Trigonal Be5SSe4 from first principles

This crystal was modelled from Zn5SSe4 (R3m) by replacing Zn by Be.

Structure relaxed by r2SCAN in our DFT code. Also run on that structure: the hybrid HSE06 (our DFT code). Relaxed separately: PBEsol (our DFT code) and the machine-learned potential SevenNet-l3i5+D3(BJ).

Computing times, on virtual CPUs of a shared AMD EPYC server
Method | k-points | One run
r2SCAN (our DFT code) | 8×8×8 | 96 s on 1 CPU
PBEsol (our DFT code) | 8×8×8 | 58 s on 1 CPU
r2SCAN-L (VASP) | 8×8×8 | not given
r2SCAN+D3(BJ)-ATM+SOC (our DFT code) | 8×8×8 | 1.7 min on 2 CPUs
DD-RSH-CAM (our DFT code) | 4×4×4 | 60 s on 2 CPUs
HSE06 (our DFT code) | 4×4×4 | 62 s on 2 CPUs
SevenNet-l3i5+D3(BJ) | n/a | under 1 s on 1 CPU
One run is the wall time to compute the 10-atom cell from scratch, at fixed geometry with those k-points, plus any analysis of its bands, orbitals and charges, which differs between methods. One run of DD-RSH-CAM (our DFT code) leaves out the run for its permittivity. Semilocal runs correct the energies, forces and stresses of HSE06 (our DFT code) for a coarse k-mesh, and a single run's time leaves them out.

The formation energy's elemental references include the S8 molecule. The HSE06 k-mesh is coarse, which can put its gap about 0.05 eV off.

data_Be5SSe4
_symmetry_space_group_name_H-M 'R3m'
_symmetry_Int_Tables_number 160
_cell_length_a 3.61
_cell_length_b 3.61
_cell_length_c 44.199
_cell_angle_alpha 90
_cell_angle_beta 90
_cell_angle_gamma 120
loop_
_atom_site_label
_atom_site_fract_x
_atom_site_fract_y
_atom_site_fract_z
S1 0 0 0.6519
Be1 0 0 0.9998
Be2 0 0 0.802
Be3 0 0 0.6043
Be4 0 0 0.401
Be5 0 0 0.203
Se1 0 0 0.8525
Se2 0 0 0.4515
Se3 0 0 0.2535
Se4 0 0 0.0505

Property | Method and value
Band gap (eV) | r2SCAN gives 3.06, HSE06 gives 3.45, PBEsol gives 2.40
Formation energy (eV/atom) | r2SCAN gives −0.989, PBEsol gives −0.855, SevenNet-l3i5+D3(BJ) gives −0.856
Volume per atom (Å³) | r2SCAN gives 16.63, PBEsol gives 16.31, SevenNet-l3i5+D3(BJ) gives 16.16
Mean static permittivity | r2SCAN gives 7.4, PBEsol gives 7.7
Bulk modulus (GPa) | PBEsol gives 83, SevenNet-l3i5+D3(BJ) gives 87
Harmonic-mean electron mass (m_e) | r2SCAN gives 0.353, HSE06 gives 0.343, PBEsol gives 0.347

In r2SCAN the gap is indirect; the valence edge is mainly Se p; the conduction edge is mainly Be p.

At 0 K, r2SCAN finds no imaginary vibration at the zone centre.